Relaxed structures: Cu6InGa

One point defect at a time was put into Cu6InGa: Cu vacancy (site 1 of 2); Ga-on-Cu antisite (site 2 of 2). The perfect cell has 24 atoms. Its lattice was held, and the atoms relaxed.

Cu6InGa (P-6m2), relaxed in r2SCAN+D4:
{"group": "P-6m2", "cell": {"a": 5.291, "c": 4.234}, "sites": [["Cu", "3j", 0.0027, 0.5013, 0], ["Cu", "3k", 0.1753, 0.3506, 0.5], ["Ga", "1f", "2/3", "1/3", 0.5], ["In", "1a", 0, 0, 0]]}

A neutral Cu vacancy (site 1 of 2) in Cu6InGa (P-6m2), 24-atom cell, relaxed in r2SCAN:
23
Lattice="2.6581 4.604 4.253 -5.3162 0 4.253 2.6581 -4.604 4.253" pbc="T T T"
In -0.076 -0.13 4.231
In 2.649 -4.599 4.253
Cu 1.331 -2.319 4.284
Cu -2.693 0.053 4.284
Cu -1.331 2.3 4.259
Cu 1.302 2.256 4.257
Ga -2.642 -1.553 6.35
Cu 1.387 0.779 6.338
Cu -1.234 -3.765 6.397
Cu 1.241 -3.819 6.388
Cu 0.019 -1.591 6.421
Ga 2.668 -1.541 6.379
Cu -3.922 0.807 6.398
Cu -1.37 0.791 6.379
Cu 3.928 0.835 6.371
Cu -2.66 2.994 6.36
Cu 2.644 2.951 6.361
Ga 0.024 3.064 6.409
Cu -1.303 -2.256 8.502
Cu -2.658 0.002 8.5
Cu 2.674 0.007 8.475
In 0.074 0.131 8.528
Cu -1.393 2.306 8.475

A neutral Cu vacancy (site 1 of 2) in Cu6InGa (P-6m2), 24-atom cell, relaxed in PBEsol:
23
Lattice="2.6465 4.5839 4.2347 -5.293 0 4.2347 2.6465 -4.5839 4.2347" pbc="T T T"
In 2.637 -4.579 4.235
In -0.078 -0.13 4.216
Cu 1.297 2.247 4.238
Cu -1.323 2.294 4.243
Cu 1.321 -2.312 4.262
Cu -2.682 0.058 4.264
Ga -2.625 -1.548 6.312
Cu 1.382 0.776 6.31
Cu 3.913 0.826 6.342
Cu 2.635 2.941 6.336
Cu -2.649 2.986 6.332
Cu -1.229 -3.752 6.368
Cu 1.241 -3.802 6.362
Cu 0.019 -1.585 6.394
Ga 2.655 -1.533 6.352
Cu -3.91 0.801 6.372
Cu -1.367 0.789 6.352
Ga 0.029 3.047 6.392
Cu 2.662 0.012 8.442
Cu -1.391 2.294 8.44
Cu -1.298 -2.247 8.466
Cu -2.648 -0.001 8.461
In 0.073 0.132 8.488

A neutral Cu vacancy (site 1 of 2) in Cu6InGa (P-6m2), 24-atom cell, relaxed in r2SCAN+D4:
23
Lattice="2.6454 4.5819 4.2342 -5.2907 0 4.2342 2.6454 -4.5819 4.2342" pbc="T T T"
In 2.636 -4.576 4.234
In -0.078 -0.13 4.214
Cu 1.295 2.246 4.238
Cu -1.324 2.291 4.241
Cu 1.322 -2.308 4.263
Cu -2.68 0.049 4.264
Ga -2.626 -1.548 6.317
Cu 1.379 0.777 6.311
Cu 3.91 0.826 6.342
Cu 2.633 2.938 6.335
Cu -2.647 2.983 6.332
Cu 1.24 -3.799 6.361
Cu -1.228 -3.749 6.367
Cu 0.016 -1.583 6.392
Ga 2.654 -1.532 6.351
Cu -3.907 0.801 6.371
Cu -1.364 0.788 6.351
Ga 0.028 3.049 6.386
Cu 2.66 0.01 8.44
Cu -1.382 2.297 8.438
Cu -1.298 -2.245 8.464
Cu -2.646 0.001 8.462
In 0.074 0.132 8.489

A neutral Ga-on-Cu antisite (site 2 of 2) in Cu6InGa (P-6m2), 24-atom cell, relaxed in r2SCAN:
24
Lattice="2.6581 4.604 4.253 -5.3162 0 4.253 2.6581 -4.604 4.253" pbc="T T T"
Cu -1.319 -2.302 4.249
Cu -1.318 2.298 4.247
Cu 1.322 -2.311 4.251
Cu -2.654 0.01 4.255
In 0.03 -0.01 4.295
Cu 1.352 2.289 4.253
Cu -1.305 -3.795 6.362
Ga 1.17 -3.745 6.379
Cu -0.024 -1.577 6.397
Ga -2.663 -1.532 6.379
Ga 2.723 -1.454 6.375
Cu -3.939 0.794 6.38
Cu -1.418 0.772 6.38
Cu 1.44 0.827 6.396
Cu 3.939 0.842 6.379
Cu -2.654 2.943 6.363
Ga -0.038 2.973 6.384
Cu 2.659 3.014 6.379
Cu -1.324 -2.311 8.51
Cu -2.65 0.019 8.501
In 0.004 -0.002 8.506
Cu 2.667 -0.008 8.512
Cu -1.341 2.286 8.511
In -2.634 4.583 8.464

A neutral Ga-on-Cu antisite (site 2 of 2) in Cu6InGa (P-6m2), 24-atom cell, relaxed in PBEsol:
24
Lattice="2.6465 4.5839 4.2347 -5.293 0 4.2347 2.6465 -4.5839 4.2347" pbc="T T T"
Cu -1.309 -2.292 4.231
Cu 1.32 -2.299 4.233
Cu -2.642 0.007 4.237
Cu -1.314 2.288 4.229
Cu 1.344 2.28 4.235
In 0.03 -0.009 4.275
Cu -1.303 -3.78 6.335
Ga 2.712 -1.448 6.346
Cu -2.642 2.934 6.336
Ga 1.162 -3.727 6.352
Cu -0.024 -1.565 6.369
Ga -2.65 -1.526 6.352
Cu -3.921 0.79 6.353
Cu -1.409 0.769 6.351
Cu 1.431 0.821 6.368
Cu 3.922 0.835 6.353
Ga -0.037 2.959 6.358
Cu 2.648 3.001 6.351
In -2.623 4.562 8.43
Cu -1.316 -2.304 8.473
Cu -2.638 0.02 8.464
In 0.003 -0.002 8.469
Cu 2.655 -0.006 8.475
Cu -1.337 2.274 8.475

A neutral Ga-on-Cu antisite (site 2 of 2) in Cu6InGa (P-6m2), 24-atom cell, relaxed in r2SCAN+D4:
24
Lattice="2.6454 4.5819 4.2342 -5.2907 0 4.2342 2.6454 -4.5819 4.2342" pbc="T T T"
Cu -1.313 -2.291 4.232
Cu 1.316 -2.3 4.232
Cu -2.641 0.01 4.236
Cu -1.31 2.287 4.229
Cu 1.345 2.278 4.234
In 0.03 -0.01 4.279
Cu -1.295 -3.78 6.334
Ga 2.706 -1.448 6.346
Cu -2.644 2.931 6.334
Ga 1.172 -3.731 6.351
Cu -0.019 -1.571 6.369
Ga -2.649 -1.525 6.351
Cu -3.925 0.789 6.352
Cu -1.411 0.769 6.352
Cu 1.43 0.824 6.368
Cu 3.919 0.838 6.35
Ga -0.038 2.962 6.356
Cu 2.645 3.004 6.351
In -2.622 4.561 8.424
Cu -1.318 -2.299 8.471
Cu -2.638 0.017 8.463
In 0.004 -0.002 8.468
Cu 2.655 -0.009 8.474
Cu -1.334 2.276 8.474
